Computed properties of Pd5PbSb (P4/mmm)

Pd5PbSb was modelled from Pd5SnP (P4/mmm) by replacing Sn by Pb, then replacing P by Sb.

Method
We optimised the atoms and lattice with plane-wave r2SCAN in VASP, keeping the symmetry. For comparison we relaxed it with PBEsol (GPAW) and the machine-learned potential PET-MAD-S 1.6.

Computing times, on virtual CPUs of a shared AMD EPYC server
Method | k-points | One run
r2SCAN (VASP) | 9×9×5 | not given
PBEsol (GPAW) | 9×9×5 | 2.2 min on 4 CPUs
TM (VASP) | 9×9×5 | not given
MS2 (GPAW) | 9×9×5 | 3.3 min on 8 CPUs
HSE06 (VASP) | 8×8×4 | not given
HSEsol (VASP) | 8×8×4 | not given
PET-MAD-S 1.6 | n/a | under 1 s on 1 CPU
One run is the wall time to compute the 7-atom cell from scratch, at fixed geometry with those k-points, plus any analysis of its bands, orbitals and charges, which differs between methods. HSE06 (VASP) takes its exact exchange from every second k-point along each axis. HSEsol (VASP) takes its exact exchange from every second k-point along each axis.

Optical values are for the mean permittivity over polarisations, from direct transitions, broadened by 0.1 eV or more, and lack excitons, local fields and phonons. They have a k-mesh of their own (16×16×10), which can leave them a few per cent off. Free electrons have Gaussian fillings of 0.2 eV here, and an assumed damping of 0.1 eV. In tests on known metals, the reflectance of orange or red light was typically 5 points off, but up to 30 in coloured ones such as copper and gold. In tests on known crystals, the index and extinction at 193 nm were typically 0.1 off, and at times 0.6.

Structure
The crystal is tetragonal (P4/mmm). Its primitive cell in JSON:
{"lattice_angstrom": [[4.0888, 0.0, 0.0], [0.0, 4.0888, 0.0], [0.0, 0.0, 7.4926]], "species": ["Sb", "Pd", "Pd", "Pd", "Pd", "Pd", "Pb"], "fractional": [[0.0, 0.0, 0.5], [0.0, 0.0, 0.0], [0.0, 0.5, 0.2754], [0.0, 0.5, 0.7246], [0.5, 0.0, 0.2754], [0.5, 0.0, 0.7246], [0.5, 0.5, 0.0]]}

Stability
At 0 K, PET-MAD-S 1.6 finds no imaginary vibration in a supercell of 28 atoms.

Properties
Property | r2SCAN | PBEsol | PET-MAD-S 1.6
Formation energy (eV/atom) | −0.365 | −0.347 | −0.377
Volume per atom (Å³) | 17.89 | 17.43 | 17.91
Reflectance at 589 nm (%) | 65.2 | 66.0 | n/a
Refractive index at 589 nm | 2.35 | 2.27 | n/a
Extinction coefficient at 193 nm | 1.75 | 1.77 | n/a
Bulk modulus (GPa) | n/a | n/a | 124

It has no band gap in r2SCAN, and the states at the Fermi level are mainly Pd d. It has none in HSE06 or HSEsol either.